Relaxed structures: Ag3AsO4

The amount of Al in Ag3AsO4 was varied, by putting it in place of one Ag atom in cells of 32 and 16 atoms. In each cell the atoms and the lattice relaxed.

Al substituting for Ag in Ag3AsO4 (P-43n), 8.33% Al, relaxed in r2SCAN (VASP):
{"group": "I-4", "cell": {"a": 8.394, "c": 13.239}, "sites": [["Ag", "2a", 0, 0, 0], ["Ag", "4e", 0, 0, 0.2066], ["Ag", "8g", 0.0951, 0.3512, 0.1253], ["Ag", "8g", 0.111, 0.675, 0.8753], ["Al", "2b", 0, 0, 0.5], ["As", "8g", 0.2045, 0.2185, 0.3691], ["O", "8g", 0.0314, 0.2423, 0.3023], ["O", "8g", 0.0418, 0.8212, 0.5651], ["O", "8g", 0.1289, 0.7313, 0.046], ["O", "8g", 0.1361, 0.3037, 0.7924]]}

Al substituting for Ag in Ag3AsO4 (P-43n), 8.33% Al, relaxed in PBEsol (VASP):
{"group": "I-4", "cell": {"a": 8.337, "c": 13.12}, "sites": [["Ag", "2a", 0, 0, 0], ["Ag", "4e", 0, 0, 0.2072], ["Ag", "8g", 0.0915, 0.3555, 0.1271], ["Ag", "8g", 0.1114, 0.687, 0.8747], ["Al", "2b", 0, 0, 0.5], ["As", "8g", 0.207, 0.2194, 0.3696], ["O", "8g", 0.0278, 0.2398, 0.304], ["O", "8g", 0.0394, 0.8154, 0.5634], ["O", "8g", 0.1228, 0.7357, 0.0447], ["O", "8g", 0.1334, 0.301, 0.7892]]}

Al substituting for Ag in Ag3AsO4 (P-43n), 16.7% Al, relaxed in r2SCAN (VASP):
{"group": "P-4", "cell": {"a": 6.055, "c": 5.901}, "sites": [["Ag", "1d", 0.5, 0.5, 0.5], ["Ag", "4h", 0.0191, 0.2642, 0.7468], ["Al", "1c", 0.5, 0.5, 0], ["As", "2g", 0, 0.5, 0.178], ["O", "4h", 0.0964, 0.2884, 0.3506], ["O", "4h", 0.2967, 0.6321, 0.1653]]}

Al substituting for Ag in Ag3AsO4 (P-43n), 16.7% Al, relaxed in PBEsol (VASP):
{"group": "P-4", "cell": {"a": 6.029, "c": 5.804}, "sites": [["Ag", "1d", 0.5, 0.5, 0.5], ["Ag", "4h", 0.0162, 0.2619, 0.7491], ["Al", "1c", 0.5, 0.5, 0], ["As", "2g", 0, 0.5, 0.1731], ["O", "4h", 0.1021, 0.2881, 0.3537], ["O", "4h", 0.2993, 0.6389, 0.17]]}
